Computed properties of Ba6CN2Te (P-6m2)

The starting structure is that of Ba3NSb (P6_3/mmc), with Sb replaced by equal parts of C and Te in one ordered arrangement.

The geometry is from PBE (Quantum ESPRESSO, 40 Ry cutoff) under symmetry constraints. Single-point runs followed with the hybrid HSE06 (VASP). Values from the machine-learned potential MACE-MPA-0 follow a separate relaxation.

Computing times, on virtual CPUs of a shared server
Method | k-points | One run
PBE (Quantum ESPRESSO) | 4×4×4 | 2 min on 4 CPUs
HSE06 (VASP) | 2×2×2 | not given
MACE-MPA-0 | n/a | under 1 s on 1 CPU
One run is the wall time to compute the 10-atom cell from scratch, at fixed geometry with those k-points, plus any analysis of its bands, orbitals and charges, which differs between methods.

A machine-learned potential finds that this structure, once disturbed, distorts and gains at least 139 meV per atom. Spin-orbit coupling is left out of the properties listed below, though the crystal holds Te. The formation energy's elemental references include diamond-cubic C.

The crystal is hexagonal (P-6m2). Its primitive cell in POSCAR format:
Ba6CN2Te
1.0
7.4029 0 0
-3.7015 6.4111 0
0 0 6.6088
C N Te Ba
1 2 1 6
Direct
0.3333 0.6667 0.5
0 0 0.2459
0 0 0.7541
0.6667 0.3333 0
0.6687 0.8344 0
0.8397 0.1603 0.5
0.1656 0.3313 0
0.8397 0.6794 0.5
0.3206 0.1603 0.5
0.1656 0.8344 0

Ba has 2 C at 3.70 to 3.94, 2 N at 2.65 to 2.67 and 2 Te at 3.70 to 3.98 Å.

Property | PBE | HSE06 | MACE-MPA-0
Band gap (eV) | 0.00 | 0.34 | n/a
Formation energy (eV/atom) | −0.230 | n/a | −0.192
Volume per atom (Å³) | 31.37 | n/a | 31.97

It has no band gap in PBE. mBJ in the program VASP has no result, as it failed a test of convergence.

At 0 K, MACE-MPA-0 finds it unstable, with imaginary vibration at the zone centre (down to 203i cm⁻¹).